Relaxed structures: Ti8C3N2

In Ti8C3N2, one Ti atom in 16 (next to 3 C and 1 N) was replaced by Nb, Pb or Bi. All runs used one cell of 26 atoms, in which the atoms and the lattice relaxed.

Ti8C3N2 (C2/m), relaxed in PBEsol:
{"group": "C2/m", "cell": {"a": 10.408, "b": 6.015, "c": 5.203, "beta": 110.08}, "sites": [["C", "2a", 0, 0, 0], ["C", "4h", 0, 0.2521, 0.5], ["N", "4i", 0.2484, 0.5, 0.4919], ["Ti", "4i", 0.1208, 0, 0.7422], ["Ti", "4i", 0.1252, 0.5, 0.7292], ["Ti", "8j", 0.1254, 0.2412, 0.2653]]}

Nb substituting for Ti (next to 3 C and 1 N) in Ti8C3N2 (C2/m), 1 in 16, relaxed in r2SCAN:
26
Lattice="0 -6.0538 0 -3.4234 -3.0269 -4.9282 7.0917 3.0269 -4.9693" pbc="T T T"
Ti 1.917 -6.054 -8.625
Ti 4.495 -4.59 -8.599
Ti 4.495 -1.464 -8.599
Ti 1.84 -3.027 -8.549
C 2.743 -4.521 -7.439
N 0.119 -3.027 -7.365
C 2.743 -1.533 -7.439
Ti 1.006 -4.589 -6.255
Ti 3.663 -3.027 -6.298
Ti 1.006 -1.465 -6.255
Nb 3.605 0 -6.182
C 1.796 -6.054 -4.93
Ti 0.087 -6.054 -3.67
Ti 2.649 -4.591 -3.628
Ti 0.026 -3.027 -3.598
Ti 2.649 -1.462 -3.628
N -1.709 -6.054 -2.504
C 0.917 -4.527 -2.469
N -1.678 -3.027 -2.472
N 3.545 -3.027 -2.524
C 0.917 -1.527 -2.469
Ti -0.817 -4.594 -1.313
Ti 1.822 -3.027 -1.346
Ti -0.817 -1.46 -1.313
Ti 1.745 0 -1.278
C 0.001 0 -0.002

Nb substituting for Ti (next to 3 C and 1 N) in Ti8C3N2 (C2/m), 1 in 16, relaxed in PBEsol:
26
Lattice="0 -6.0139 0 -3.4045 -3.007 -4.892 7.0348 3.007 -4.9203" pbc="T T T"
Ti 1.894 -6.014 -8.552
Ti 4.457 -4.559 -8.522
Ti 1.821 -3.007 -8.484
Ti 4.457 -1.455 -8.522
C 2.715 -4.491 -7.374
C 2.715 -1.523 -7.374
N 0.11 -3.007 -7.304
Ti 0.987 -4.558 -6.204
Ti 3.625 -3.007 -6.234
Ti 0.987 -1.456 -6.204
Nb 3.568 0 -6.134
C 1.779 -6.014 -4.887
Ti 0.082 -6.014 -3.638
Ti 2.63 -4.56 -3.595
Ti 0.023 -3.007 -3.577
Ti 2.63 -1.453 -3.595
N -1.7 -6.014 -2.487
N 3.516 -3.007 -2.502
C 0.908 -4.498 -2.448
N -1.669 -3.007 -2.447
C 0.908 -1.516 -2.448
Ti -0.816 -4.563 -1.304
Ti 1.805 -3.007 -1.326
Ti -0.816 -1.451 -1.304
Ti 1.73 0 -1.265
C 0 0 -0.002

Pb substituting for Ti (next to 3 C and 1 N) in Ti8C3N2 (C2/m), 1 in 16, relaxed in r2SCAN:
26
Lattice="0 -6.036 0 -3.4077 -3.018 -4.9781 7.2248 3.018 -5.1351" pbc="T T T"
Ti 2.03 -6.036 -8.787
Ti 4.606 -4.586 -8.823
Ti 4.606 -1.45 -8.823
Ti 1.919 -3.018 -8.662
C 2.852 -4.503 -7.642
C 2.852 -1.533 -7.642
N 0.183 -3.018 -7.49
Ti 3.773 -3.018 -6.502
Ti 1.099 -4.592 -6.401
Ti 1.099 -1.444 -6.401
Pb 3.9 0 -5.971
C 1.721 -6.036 -5.001
Ti 0.077 -6.036 -3.709
Ti 2.678 -4.575 -3.686
Ti 0.106 -3.018 -3.693
Ti 2.678 -1.461 -3.686
N -1.558 -3.018 -2.701
N 3.614 -3.018 -2.592
N -1.717 -6.036 -2.542
C 0.954 -4.518 -2.519
C 0.954 -1.518 -2.519
Ti -0.791 -4.578 -1.376
Ti 1.878 -3.018 -1.392
Ti -0.791 -1.458 -1.376
Ti 1.783 0 -1.316
C -0.016 -6.036 -0.029

Pb substituting for Ti (next to 3 C and 1 N) in Ti8C3N2 (C2/m), 1 in 16, relaxed in PBEsol:
26
Lattice="0 -5.9943 0 -3.3882 -2.9971 -4.9401 7.1665 2.9971 -5.0842" pbc="T T T"
Ti 2.006 -5.994 -8.717
Ti 4.565 -4.552 -8.742
Ti 4.565 -1.442 -8.742
Ti 1.905 -2.997 -8.588
C 2.825 -4.477 -7.569
C 2.825 -1.517 -7.569
N 0.173 -2.997 -7.421
Ti 3.74 -2.997 -6.441
Ti 1.083 -4.559 -6.349
Ti 1.083 -1.435 -6.349
Pb 3.861 0 -5.922
C 7.145 -2.997 -5.114
C 1.708 -5.994 -4.954
Ti 0.071 -5.994 -3.678
Ti 0.107 -2.997 -3.671
Ti 2.656 -4.544 -3.649
Ti 2.656 -1.45 -3.649
N -1.552 -2.997 -2.671
N 3.587 -2.997 -2.574
N -1.707 -5.994 -2.532
C 0.943 -4.487 -2.497
C 0.943 -1.508 -2.497
Ti -0.794 -4.543 -1.37
Ti 1.862 -2.997 -1.373
Ti -0.794 -1.451 -1.37
Ti 1.765 0 -1.3

Bi substituting for Ti (next to 3 C and 1 N) in Ti8C3N2 (C2/m), 1 in 16, relaxed in r2SCAN:
26
Lattice="0 -6.0201 0 -3.4059 -3.0101 -5.0146 7.2312 3.0101 -5.1787" pbc="T T T"
Ti 2.022 -6.02 -8.88
Ti 4.608 -4.571 -8.907
Ti 4.608 -1.449 -8.907
Ti 1.92 -3.01 -8.71
C 2.86 -4.509 -7.728
C 2.86 -1.511 -7.728
N 0.186 -3.01 -7.514
Ti 3.785 -3.01 -6.57
Ti 1.12 -4.581 -6.45
Ti 1.12 -1.439 -6.45
Bi 3.893 0 -5.963
C 1.714 -6.02 -5.032
Ti 0.08 -6.02 -3.735
Ti 2.69 -4.563 -3.694
Ti 0.107 -3.01 -3.711
Ti 2.69 -1.457 -3.694
N -1.568 -3.01 -2.727
N -1.712 -6.02 -2.574
N 3.622 -3.01 -2.612
C 0.954 -4.507 -2.536
C 0.954 -1.513 -2.536
Ti -0.79 -4.567 -1.397
Ti 1.882 -3.01 -1.411
Ti -0.79 -1.453 -1.397
Ti 1.784 0 -1.33
C -0.013 -6.02 -0.044

Bi substituting for Ti (next to 3 C and 1 N) in Ti8C3N2 (C2/m), 1 in 16, relaxed in PBEsol:
26
Lattice="0 -5.981 0 -3.3836 -2.9905 -4.9691 7.1716 2.9905 -5.1234" pbc="T T T"
Ti 2 -5.981 -8.798
Ti 4.569 -4.539 -8.817
Ti 4.569 -1.442 -8.817
Ti 1.91 -2.991 -8.631
C 2.836 -4.486 -7.639
C 2.836 -1.495 -7.639
N 0.18 -2.991 -7.442
Ti 3.754 -2.991 -6.5
Ti 1.102 -4.55 -6.389
Ti 1.102 -1.431 -6.389
Bi 3.854 0 -5.922
C 1.709 -5.981 -4.978
Ti 0.075 -5.981 -3.699
Ti 2.666 -4.533 -3.653
Ti 0.108 -2.991 -3.686
Ti 2.666 -1.449 -3.653
N -1.562 -2.991 -2.691
N -1.7 -5.981 -2.561
N 3.594 -2.991 -2.588
C 0.943 -4.478 -2.512
C 0.943 -1.503 -2.512
Ti -0.792 -4.535 -1.389
Ti 1.865 -2.991 -1.387
Ti -0.792 -1.446 -1.389
Ti 1.766 0 -1.31
C -0.02 -5.981 -0.043
